Computed properties of Hf2NbSn (P4/mmm)

This crystal was derived from Hf2NbSb (P4/mmm) by replacing Sb by Sn.

Method
Structure relaxed by r2SCAN in our DFT code. Also run on that structure: RPA@r2SCAN (VASP). Relaxed separately: the hybrid HSE06 (our DFT code) and PBEsol (our DFT code).

Computing times, on virtual CPUs of a shared AMD EPYC server
Method | k-points | One run
r2SCAN (our DFT code) | 11×11×6 | 39 s on 1 CPU
r2SCAN (VASP) | 11×11×6 | not given
PBEsol (our DFT code) | 11×11×6 | 28 s on 1 CPU
rSCAN (GPAW) | 11×11×6 | not given
SCAN+rVV10 (VASP) | 11×11×6 | not given
HSE06 (our DFT code) | 9×9×5 | 28 s on 4 CPUs
RPA@r2SCAN (VASP) | n/a | not given
One run is the wall time to compute the 4-atom cell from scratch, at fixed geometry with those k-points, plus any analysis of its bands, orbitals and charges, which differs between methods. The RPA's time for a cell covers about twenty starts of its program, on the primitive cell and several k-meshes, which count as one run.

The RPA's numerical error is about 5 meV per atom in a crystal with a clear gap and 15 in one without, or at times three times that, so it doesn't resolve smaller differences. The Fermi velocity is from interpolated bands, which at times puts it 10 to 20% too low. HSE06 tends to make a metal's bands too wide and its moments too large, so a GGA is often nearer to measurement. The density of states is a broadened average over interpolated bands, and can be 20% or more from the value at the Fermi level itself.

Structure
The crystal is tetragonal (P4/mmm). Its primitive cell in POSCAR format:
Hf2NbSn
1.0
3.603 0 0
0 3.603 0
0 0 6.3903
Nb Sn Hf
1 1 2
Direct
0.5 0.5 0
0.5 0.5 0.5
0 0 0.2385
0 0 0.7615

Stability
At 0 K, r2SCAN finds no imaginary vibration at the zone centre.

Properties
Property | r2SCAN | HSE06 | PBEsol | RPA@r2SCAN
Formation energy (eV/atom) | −0.285 | −0.300 | −0.300 | −0.284
Volume per atom (Å³) | 20.74 | 20.80 | 20.14 | n/a
Bulk modulus (GPa) | n/a | 129 | 128 | n/a
Density of states at E_F (states/eV per atom) | 0.62 | 0.44 | 0.68 | n/a
Shear modulus (GPa) | n/a | 59 | 55 | n/a
Debye temperature from elasticity (K) | n/a | 276 | 265 | n/a
Highest phonon at Γ (cm⁻¹) | 193 | 194 | 192 | n/a
Mean Fermi velocity (10⁵ m/s) | 4.2 | 5.3 | 3.9 | n/a

It has no band gap in r2SCAN, and the states at the Fermi level are mainly Hf d and Nb d. It has none in HSE06 either.